Relaxed structures: HgB24P10As10Sb5

A second Hg atom was put on B sites at different distances from the first, in Hg-doped B5P2As2Sb. All runs used one cell of 50 atoms, in which the atoms and the lattice relaxed.

HgB24P10As10Sb5 (C2), spin-polarized, relaxed in r2SCAN:
{"group": "C2", "cell": {"a": 10.677, "b": 24.413, "c": 7.561, "beta": 134.38}, "sites": [["As", "2a", 0, 0.2048, 0], ["As", "2a", 0, 0.8085, 0], ["As", "4c", 0.0988, 0.3044, 0.3996], ["As", "4c", 0.1093, 0.7049, 0.4112], ["As", "4c", 0.1982, 0.8065, 0.7932], ["As", "4c", 0.2365, 0.2128, 0.8549], ["B", "2b", 0, 0.3549, 0.5], ["B", "2b", 0, 0.5378, 0.5], ["B", "2b", 0, 0.7551, 0.5], ["B", "2b", 0, 0.9466, 0.5], ["B", "4c", 0.0857, 0.6569, 0.8793], ["B", "4c", 0.1008, 0.4454, 0.8993], ["B", "4c", 0.1019, 0.8566, 0.9012], ["B", "4c", 0.1044, 0.0344, 0.9106], ["B", "4c", 0.1066, 0.2576, 0.9146], ["B", "4c", 0.1917, 0.5349, 0.2905], ["B", "4c", 0.1925, 0.7581, 0.2919], ["B", "4c", 0.1933, 0.1559, 0.2953], ["B", "4c", 0.2009, 0.9459, 0.3027], ["B", "4c", 0.2013, 0.3557, 0.3046], ["Hg", "2b", 0, 0.1607, 0.5], ["P", "2a", 0, 0.3999, 0], ["P", "2a", 0, 0.9899, 0], ["P", "4c", 0.095, 0.4915, 0.3944], ["P", "4c", 0.1005, 0.9008, 0.4002], ["P", "4c", 0.1993, 0.4002, 0.799], ["P", "4c", 0.2022, 0.9914, 0.8038], ["Sb", "2a", 0, 0.5973, 0], ["Sb", "4c", 0.1085, 0.0863, 0.391], ["Sb", "4c", 0.2005, 0.5971, 0.8013]]}

HgB24P10As10Sb5 (C2), spin-polarized, relaxed in PBEsol:
{"group": "C2", "cell": {"a": 10.613, "b": 24.291, "c": 7.518, "beta": 134.25}, "sites": [["As", "2a", 0, 0.2049, 0], ["As", "2a", 0, 0.8089, 0], ["As", "4c", 0.0987, 0.3046, 0.3994], ["As", "4c", 0.1099, 0.705, 0.4118], ["As", "4c", 0.1979, 0.8069, 0.7929], ["As", "4c", 0.238, 0.2131, 0.8569], ["B", "2b", 0, 0.3552, 0.5], ["B", "2b", 0, 0.5374, 0.5], ["B", "2b", 0, 0.7553, 0.5], ["B", "2b", 0, 0.9466, 0.5], ["B", "4c", 0.0852, 0.6568, 0.8783], ["B", "4c", 0.1006, 0.4453, 0.8992], ["B", "4c", 0.1019, 0.8572, 0.901], ["B", "4c", 0.1051, 0.034, 0.9112], ["B", "4c", 0.1063, 0.2579, 0.9148], ["B", "4c", 0.1912, 0.5343, 0.2893], ["B", "4c", 0.192, 0.1559, 0.296], ["B", "4c", 0.1923, 0.7584, 0.292], ["B", "4c", 0.2013, 0.946, 0.303], ["B", "4c", 0.2013, 0.3561, 0.3048], ["Hg", "2b", 0, 0.1613, 0.5], ["P", "2a", 0, 0.3998, 0], ["P", "2a", 0, 0.9895, 0], ["P", "4c", 0.0949, 0.4911, 0.3944], ["P", "4c", 0.1006, 0.9009, 0.4003], ["P", "4c", 0.1992, 0.4002, 0.7986], ["P", "4c", 0.2025, 0.9909, 0.8042], ["Sb", "2a", 0, 0.5969, 0], ["Sb", "4c", 0.1084, 0.0856, 0.3917], ["Sb", "4c", 0.2009, 0.5968, 0.801]]}

HgB24P10As10Sb5 (C2), spin-polarized, relaxed in r2SCAN+D3(BJ):
{"group": "C2", "cell": {"a": 10.624, "b": 24.301, "c": 7.524, "beta": 134.34}, "sites": [["As", "2b", 0, 0.2049, 0.5], ["As", "2b", 0, 0.8086, 0.5], ["As", "4c", 0.0988, 0.3045, 0.8995], ["As", "4c", 0.1095, 0.7049, 0.9114], ["As", "4c", 0.1981, 0.8067, 0.293], ["As", "4c", 0.237, 0.2129, 0.3556], ["B", "2a", 0, 0.3549, 0], ["B", "2a", 0, 0.5377, 0], ["B", "2a", 0, 0.7552, 0], ["B", "2a", 0, 0.9466, 0], ["B", "4c", 0.0856, 0.6569, 0.3789], ["B", "4c", 0.1007, 0.4454, 0.3993], ["B", "4c", 0.1019, 0.8568, 0.4011], ["B", "4c", 0.1047, 0.0343, 0.4109], ["B", "4c", 0.1065, 0.2577, 0.4147], ["B", "4c", 0.1916, 0.5347, 0.7901], ["B", "4c", 0.1924, 0.7582, 0.7919], ["B", "4c", 0.1929, 0.1559, 0.7955], ["B", "4c", 0.201, 0.9459, 0.8028], ["B", "4c", 0.2013, 0.3558, 0.8047], ["Hg", "2a", 0, 0.1609, 0], ["P", "2b", 0, 0.3998, 0.5], ["P", "2b", 0, 0.9897, 0.5], ["P", "4c", 0.0949, 0.4914, 0.8944], ["P", "4c", 0.1005, 0.9008, 0.9003], ["P", "4c", 0.1993, 0.4002, 0.2988], ["P", "4c", 0.2023, 0.9913, 0.304], ["Sb", "2b", 0, 0.5972, 0.5], ["Sb", "4c", 0.1084, 0.0861, 0.8912], ["Sb", "4c", 0.2006, 0.597, 0.3012]]}

Hg2B23P10As10Sb5 (P1), close pair, relaxed in r2SCAN:
50
Lattice="-6.9334 3.3525 0 -3.4694 -6.7108 0.0001 -5.2015 -1.6793 12.4519" pbc="T T T"
P -6.936 -3.357 0.233
P -3.51 -3.369 0.297
P -10.361 -3.345 0.297
P -6.864 -0.02 0.264
P -3.538 0.016 0.264
B -5.225 -3.377 1.38
B -8.646 -3.338 1.38
B -8.662 0 1.357
B -5.201 -0.002 1.409
B -1.74 -0.004 1.357
P -8.663 -5.031 2.507
P -5.213 -5.03 2.483
P -8.659 -1.684 2.483
P -5.208 -1.683 2.507
P -1.734 -1.678 2.464
B -10.402 -1.681 3.536
B -6.914 -5.02 3.6
B -6.957 -1.694 3.6
B -3.457 -1.657 3.559
B -6.945 1.654 3.559
As -10.441 -3.38 4.728
As -3.43 -3.334 4.728
As -6.956 -0.031 4.816
As -3.446 0.027 4.816
As -6.936 -3.357 4.861
B -8.807 -3.37 5.947
B -5.064 -3.344 5.947
B -12.087 -3.382 6.016
B -8.717 0.02 6.016
B -5.201 -0.002 5.954
As -8.968 -5.058 7.129
As -11.934 -1.671 7.134
As -8.871 -1.69 7.134
As -4.903 -1.656 7.129
As -8.667 1.675 7.358
B -10.471 -5.115 8.546
Hg -6.991 -4.804 8.48
Hg -6.881 -1.912 8.48
B -10.402 -1.681 8.482
B -10.333 1.753 8.546
Sb -10.388 -3.373 10.009
Sb -10.416 0.011 10.009
Sb -10.403 -6.675 10.269
Sb -13.871 -3.399 10.27
Sb -6.936 -3.358 10.645
B -12.077 -3.374 11.571
B -8.727 0.011 11.571
B -8.671 -6.713 11.663
B -8.806 -3.364 11.688
B -11.999 0.002 11.688

Hg2B23P10As10Sb5 (P1), close pair, relaxed in PBEsol:
50
Lattice="-6.8979 3.337 0 -3.4518 -6.6801 0.0001 -5.1749 -1.6717 12.3903" pbc="T T T"
P -6.9 -3.342 0.236
P -3.494 -3.355 0.303
P -10.307 -3.329 0.303
P -6.827 -0.022 0.269
P -3.521 0.018 0.269
B -8.615 0 1.344
B -1.733 -0.004 1.344
B -5.202 -3.361 1.374
B -8.599 -3.323 1.374
B -5.174 -0.002 1.406
P -1.725 -1.67 2.446
P -8.618 -5.007 2.495
P -5.188 -5.008 2.468
P -8.613 -1.676 2.468
P -5.183 -1.677 2.495
B -10.349 -1.673 3.507
B -3.438 -1.648 3.53
B -6.91 1.645 3.53
B -6.879 -4.996 3.574
B -6.921 -1.688 3.574
As -10.39 -3.365 4.697
As -3.411 -3.319 4.697
As -6.9 -3.342 4.837
As -6.923 -0.029 4.787
As -3.426 0.026 4.787
B -8.758 -3.354 5.912
B -5.043 -3.33 5.912
B -5.175 -0.002 5.916
B -12.026 -3.373 5.984
B -8.672 0.026 5.984
As -8.932 -5.036 7.085
As -11.868 -1.666 7.094
As -8.829 -1.681 7.094
As -4.87 -1.648 7.085
As -8.624 1.667 7.324
Hg -6.959 -4.774 8.439
Hg -6.841 -1.911 8.442
B -10.349 -1.673 8.449
B -10.415 -5.097 8.513
B -10.284 1.751 8.512
Sb -10.333 -3.358 9.963
Sb -10.366 0.012 9.963
Sb -10.35 -6.644 10.224
Sb -13.8 -3.382 10.224
Sb -6.9 -3.344 10.612
B -12.01 -3.357 11.521
B -8.688 0.01 11.521
B -8.626 -6.682 11.614
B -8.774 -3.349 11.641
B -11.924 0.001 11.641

Hg2B23P10As10Sb5 (P1), close pair, relaxed in r2SCAN+D3(BJ):
50
Lattice="-6.9012 3.3378 0 -3.4533 -6.6814 0.0001 -5.1772 -1.6719 12.3973" pbc="T T T"
P -6.903 -3.342 0.233
P -3.495 -3.355 0.297
P -10.312 -3.33 0.297
P -6.832 -0.02 0.264
P -3.522 0.017 0.264
B -8.621 0 1.35
B -1.733 -0.003 1.35
B -5.202 -3.362 1.374
B -8.605 -3.323 1.374
B -5.177 -0.002 1.404
P -8.622 -5.009 2.497
P -5.189 -5.008 2.472
P -8.618 -1.677 2.472
P -5.184 -1.676 2.497
P -1.726 -1.671 2.452
B -10.354 -1.674 3.518
B -3.441 -1.649 3.541
B -6.913 1.646 3.541
B -6.882 -4.998 3.583
B -6.925 -1.687 3.583
As -10.393 -3.365 4.706
As -3.413 -3.32 4.706
As -6.903 -3.342 4.841
As -6.924 -0.03 4.794
As -3.429 0.027 4.794
B -8.765 -3.355 5.919
B -5.042 -3.33 5.919
B -5.177 -0.002 5.925
B -12.031 -3.369 5.989
B -8.677 0.022 5.989
As -8.928 -5.037 7.096
As -11.878 -1.665 7.101
As -8.83 -1.682 7.101
As -4.878 -1.648 7.096
As -8.627 1.667 7.327
Hg -6.959 -4.779 8.445
Hg -6.848 -1.907 8.445
B -10.354 -1.674 8.446
B -10.422 -5.095 8.511
B -10.286 1.748 8.511
Sb -10.339 -3.358 9.964
Sb -10.369 0.011 9.964
Sb -10.355 -6.646 10.224
Sb -13.807 -3.383 10.225
Sb -6.903 -3.343 10.604
B -12.019 -3.358 11.521
B -8.689 0.011 11.521
B -8.63 -6.683 11.613
B -8.77 -3.349 11.639
B -11.938 0.002 11.639

Hg2B23P10As10Sb5 (P1), middle pair, relaxed in r2SCAN:
50
Lattice="-6.7935 3.4215 -0.0328 -3.4296 -6.9099 0.0126 -5.0738 -1.7862 12.3554" pbc="T T T"
P -6.756 -3.433 0.216
P -6.784 -0.037 0.182
P -10.219 -3.557 0.268
P -3.364 0.278 0.321
P -3.41 -3.791 0.374
B -5.111 -3.557 1.415
B -8.494 -3.479 1.358
B -8.474 -0.123 1.36
B -5.096 0.044 1.361
B -1.684 0.021 1.415
P -8.525 -5.199 2.5
P -8.474 -1.793 2.488
P -5.08 -1.757 2.459
P -1.719 -1.745 2.462
P -5.113 -5.206 2.555
B -6.8 1.692 3.545
B -6.819 -5.219 3.626
B -10.208 -1.756 3.579
B -6.799 -1.795 3.571
B -3.384 -1.732 3.579
As -10.219 -3.493 4.747
As -6.82 -0.068 4.747
As -6.802 -3.487 4.821
As -3.386 -3.438 4.786
As -3.399 -0.014 4.815
B -5.146 -0.05 5.948
B -11.886 -3.513 5.97
B -8.549 -3.468 5.974
B -5.068 -3.416 5.981
B -8.509 -0.049 5.993
As -8.788 -5.224 7.044
As -11.666 -1.724 7.015
As -8.437 -1.768 7.235
As -5.071 -1.703 7.249
As -8.574 1.653 7.216
B -10.345 -5.266 8.377
B -10.143 -1.756 8.36
B -6.73 -1.661 8.441
Hg -6.851 -5.382 8.458
B -10.216 1.622 8.494
Sb -10.391 -3.5 9.625
Sb -10.182 -6.894 9.949
Sb -6.527 -3.287 9.901
Sb -10.158 -0.128 9.904
Sb -13.607 -3.764 10.213
B -8.447 0.048 11.443
Hg -8.609 -3.577 11.506
B -11.8 -3.546 11.487
B -11.864 -0.076 11.524
B -8.556 -7.156 11.569

Hg2B23P10As10Sb5 (C2), far pair, relaxed in r2SCAN:
{"group": "C2", "cell": {"a": 10.728, "b": 24.732, "c": 7.605, "beta": 134.0}, "sites": [["As", "2a", 0, 0.2019, 0], ["As", "2a", 0, 0.8088, 0], ["As", "4c", 0.1041, 0.7032, 0.4058], ["As", "4c", 0.1122, 0.2962, 0.3842], ["As", "4c", 0.1958, 0.8069, 0.7956], ["As", "4c", 0.2375, 0.2124, 0.8561], ["B", "2b", 0, 0.5377, 0.5], ["B", "2b", 0, 0.7552, 0.5], ["B", "2b", 0, 0.9466, 0.5], ["B", "4c", 0.088, 0.8575, 0.8836], ["B", "4c", 0.0897, 0.6559, 0.8809], ["B", "4c", 0.1069, 0.2556, 0.9211], ["B", "4c", 0.107, 0.0358, 0.9112], ["B", "4c", 0.107, 0.4473, 0.9122], ["B", "4c", 0.1866, 0.7563, 0.2895], ["B", "4c", 0.1916, 0.1555, 0.3017], ["B", "4c", 0.1922, 0.5354, 0.295], ["B", "4c", 0.1942, 0.9481, 0.2933], ["B", "4c", 0.2007, 0.3552, 0.2972], ["Hg", "2b", 0, 0.1626, 0.5], ["Hg", "2b", 0, 0.3579, 0.5], ["P", "2a", 0, 0.3995, 0], ["P", "2a", 0, 0.9929, 0], ["P", "4c", 0.0937, 0.4914, 0.3951], ["P", "4c", 0.1076, 0.9006, 0.4091], ["P", "4c", 0.2026, 0.9927, 0.7988], ["P", "4c", 0.2339, 0.4069, 0.8511], ["Sb", "2a", 0, 0.5967, 0], ["Sb", "4c", 0.1064, 0.086, 0.3934], ["Sb", "4c", 0.2012, 0.5963, 0.7984]]}

Hg2B23P10As10Sb5 (C2), far pair, relaxed in PBEsol:
{"group": "C2", "cell": {"a": 10.671, "b": 24.622, "c": 7.565, "beta": 133.96}, "sites": [["As", "2b", 0, 0.2018, 0.5], ["As", "2b", 0, 0.809, 0.5], ["As", "4c", 0.1044, 0.7032, 0.9062], ["As", "4c", 0.1128, 0.296, 0.8834], ["As", "4c", 0.1955, 0.8071, 0.2952], ["As", "4c", 0.239, 0.2127, 0.3584], ["B", "2a", 0, 0.5374, 0], ["B", "2a", 0, 0.7552, 0], ["B", "2a", 0, 0.9467, 0], ["B", "4c", 0.0875, 0.8578, 0.3829], ["B", "4c", 0.0896, 0.6557, 0.3805], ["B", "4c", 0.1062, 0.4473, 0.4115], ["B", "4c", 0.1071, 0.2557, 0.4222], ["B", "4c", 0.108, 0.0355, 0.4121], ["B", "4c", 0.186, 0.7564, 0.7891], ["B", "4c", 0.1908, 0.1554, 0.8022], ["B", "4c", 0.1917, 0.5351, 0.7943], ["B", "4c", 0.1947, 0.9482, 0.7945], ["B", "4c", 0.2005, 0.3556, 0.797], ["Hg", "2a", 0, 0.1632, 0], ["Hg", "2a", 0, 0.3578, 0], ["P", "2b", 0, 0.3996, 0.5], ["P", "2b", 0, 0.9927, 0.5], ["P", "4c", 0.0937, 0.4911, 0.8952], ["P", "4c", 0.108, 0.9008, 0.9097], ["P", "4c", 0.2027, 0.9925, 0.2991], ["P", "4c", 0.2345, 0.4071, 0.3517], ["Sb", "2b", 0, 0.5965, 0.5], ["Sb", "4c", 0.106, 0.0856, 0.8934], ["Sb", "4c", 0.2014, 0.5962, 0.2981]]}

Hg2B23P10As10Sb5 (C2), far pair, relaxed in r2SCAN+D3(BJ):
{"group": "C2", "cell": {"a": 10.677, "b": 24.626, "c": 7.569, "beta": 133.98}, "sites": [["As", "2a", 0, 0.2019, 0], ["As", "2a", 0, 0.8088, 0], ["As", "4c", 0.1042, 0.7032, 0.406], ["As", "4c", 0.1124, 0.2961, 0.3839], ["As", "4c", 0.1957, 0.8069, 0.7955], ["As", "4c", 0.238, 0.2125, 0.8569], ["B", "2b", 0, 0.5376, 0.5], ["B", "2b", 0, 0.7552, 0.5], ["B", "2b", 0, 0.9467, 0.5], ["B", "4c", 0.0879, 0.8575, 0.8834], ["B", "4c", 0.0896, 0.6558, 0.8807], ["B", "4c", 0.1068, 0.4473, 0.912], ["B", "4c", 0.107, 0.2556, 0.9215], ["B", "4c", 0.1074, 0.0358, 0.9115], ["B", "4c", 0.1864, 0.7563, 0.2894], ["B", "4c", 0.1912, 0.1555, 0.3019], ["B", "4c", 0.192, 0.5354, 0.2946], ["B", "4c", 0.1944, 0.9481, 0.2937], ["B", "4c", 0.2007, 0.3553, 0.2972], ["Hg", "2b", 0, 0.1628, 0.5], ["Hg", "2b", 0, 0.3578, 0.5], ["P", "2a", 0, 0.3995, 0], ["P", "2a", 0, 0.9928, 0], ["P", "4c", 0.0937, 0.4913, 0.3951], ["P", "4c", 0.1077, 0.9007, 0.4093], ["P", "4c", 0.2026, 0.9927, 0.799], ["P", "4c", 0.2341, 0.4069, 0.8512], ["Sb", "2a", 0, 0.5966, 0], ["Sb", "4c", 0.1062, 0.0859, 0.3935], ["Sb", "4c", 0.2013, 0.5963, 0.7982]]}
